Crystal record: Sn4Se5 (I4/m)

This crystal was built from Sn4S5 (I4/m) by replacing S by Se.

Structure relaxed by r2SCAN in the program VASP. Also run on that structure: the hybrid HSE06 (VASP). Relaxed separately: PBEsol (GPAW) and the machine-learned potential MACE-MPA-0.

Computing times, on virtual CPUs of a shared AMD EPYC server
Method | k-points | One run
r2SCAN (VASP) | 6×6×6 | not given
r2SCAN (GPAW) | 6×6×6 | 9.9 min on 8 CPUs
PBEsol (GPAW) | 6×6×6 | 3.9 min on 2 CPUs
MS-B86bl (VASP) | 6×6×6 | not given
revTPSS (VASP) | 6×6×6 | not given
HSE06 (VASP) | 6×6×6 | not given
MACE-MPA-0 | n/a | under 1 s on 1 CPU
One run is the wall time to compute the 9-atom cell from scratch, at fixed geometry with those k-points, plus any analysis of its bands, orbitals and charges, which differs between methods. HSE06 (VASP) takes its exact exchange from every second k-point along each axis.

HSE06 tends to make a metal's bands too wide and its moments too large, so a GGA is often nearer to measurement. The density of states is a broadened average over interpolated bands, and can be 20% or more from the value at the Fermi level itself.

data_Sn4Se5
_symmetry_space_group_name_H-M 'I4/m'
_symmetry_Int_Tables_number 87
_cell_length_a 9.206
_cell_length_b 9.206
_cell_length_c 5.853
_cell_angle_alpha 90
_cell_angle_beta 90
_cell_angle_gamma 90
loop_
_atom_site_label
_atom_site_fract_x
_atom_site_fract_y
_atom_site_fract_z
Se1 0 0 0
Se2 0.4012 0.1941 0
Sn1 0.0912 0.2952 0

Formation energy (eV/atom): r2SCAN gives −0.379, PBEsol gives −0.383, MACE-MPA-0 gives −0.393
Volume per atom (Å³): r2SCAN gives 27.56, PBEsol gives 26.60, MACE-MPA-0 gives 27.87
Bulk modulus (GPa): MACE-MPA-0 gives 36
Density of states within 0.4 eV of E_F (states/eV per atom): r2SCAN gives 0.43, HSE06 gives 0.38, PBEsol gives 0.45

It has no band gap in r2SCAN, and the states at the Fermi level are mainly Se p and Sn s. It has none in HSE06 either.

At 0 K, MACE-MPA-0 finds no imaginary vibration in a supercell of 72 atoms.